Monoclinic K2FeTe2O6 from first principles

The starting structure is that of K2MnSe2O6 (R-3m), with Mn replaced by Fe, and Se replaced by Te.

VASP relaxed the atoms and the lattice in PBE+U, with PBE PAW potentials (O, K_sv, Fe_pv, Te), a 520 eV cutoff, Gaussian smearing of 0.05 eV, U = 5.3 eV on Fe d and 4×3×3 k-points along the computed cell's own vectors. r2SCAN was run once at that geometry, with no U, from the same starting spins. The spins are collinear and spin–orbit coupling is left out, so no moment has an orbital part. An atom's moment is the part within a sphere round it, so the atoms' moments needn't add up to the cell's. In a test, such moments on V to Ni lay typically 0.2 to 0.4 μB from measured ordered moments. In a test, a search of spin orders like the one below ended with antiparallel spins for three in four known antiferromagnets, and with parallel ones for seven in eight ferromagnets.

Computing times, on virtual CPUs of a shared Intel Xeon server
Method | k-points | Work | Runs | Total CPU time
PBE+U (VASP) | 4×3×3 | 1 cell of 22 atoms, relaxed | 11 | 9.6 h
r2SCAN (VASP) | 4×3×3 | 1 cell of 22 atoms, fixed geometry | 1 | 79 min
A total includes any relaxation, mostly from another method's geometry, and further runs for band edges, spin states, other properties or references, whose cells and meshes can differ.

The PBE+U formation energy is against the pure elements, each relaxed by the same method but with no U on Fe. It includes the fitted corrections of Wang et al. (2021) that the Materials Project uses: −0.687 eV for each O and −2.256 eV for each Fe. In a test on known compounds, such values lay typically 0.05 eV per atom from measured enthalpies, and over 0.18 in one case of ten. It doesn't show whether the crystal is stable against other compounds.

The crystal is monoclinic (C2/m). Its 22-atom cell in POSCAR format:
K2FeTe2O6
1.0
-2.9861 -5.172 0
2.9964 -1.73 -6.4287
5.8375 -3.3703 6.332
O K Fe Te
12 4 2 4
Direct
0.5 0.4748 0.2656
0.252 0.2363 0.0113
0.748 0.2363 0.0113
0.5 0.5252 0.7344
0.252 0.7637 0.9887
0.748 0.7637 0.9887
0 0.9748 0.7656
0.752 0.7363 0.5113
0.248 0.7363 0.5113
0 0.0252 0.2344
0.752 0.2637 0.4887
0.248 0.2637 0.4887
0 0.6342 0.1859
0 0.3658 0.8141
0.5 0.1342 0.6859
0.5 0.8658 0.3141
0 0 0
0.5 0.5 0.5
0.5 0.2265 0.1357
0.5 0.7735 0.8643
0 0.7265 0.6357
0 0.2735 0.3643

Spin moments in μB, in the same order of atoms:
PBE+U: −0.02 0.01 0.01 −0.02 0.01 0.01 0.02 −0.01 −0.01 0.02 −0.01 −0.01 0.00 0.00 0.00 0.00 3.75 −3.75 0.00 0.00 0.00 0.00
r2SCAN: −0.04 0.03 0.03 −0.04 0.03 0.03 0.04 −0.03 −0.03 0.04 −0.03 −0.03 0.00 0.00 0.00 0.00 3.65 −3.65 0.00 0.00 0.00 0.00

Property | Method and value
Net spin moment of the 22-atom cell | PBE+U gives 0.00 μB, r2SCAN gives 0.00 μB
Formation energy | PBE+U gives −1.703 eV/atom
Volume | PBE+U gives 17.71 Å³ per atom

In PBE+U the state given has antiparallel spins that cancel, and a gap at the computed k-points. Its spins started with sizes of 5 μB on Fe. The cell was doubled to hold this order. The crystal was first relaxed from a start with parallel spins, and two other patterns of signs were then tried at that geometry. The lower lay 7 meV per atom of Fe below the first state, so it was relaxed in its turn and is the one given. The first had parallel spins, with a net moment of 8.00 μB for this cell. So small a difference leaves the true order open. The relaxation kept the symmetry of the atoms and their starting spins. Any distortions of under 0.02 Å were then averaged out. The crystal started in the space group R-3m and ended in C2/m. That change may belong to this one state at 0 K, and need not be seen in a sample.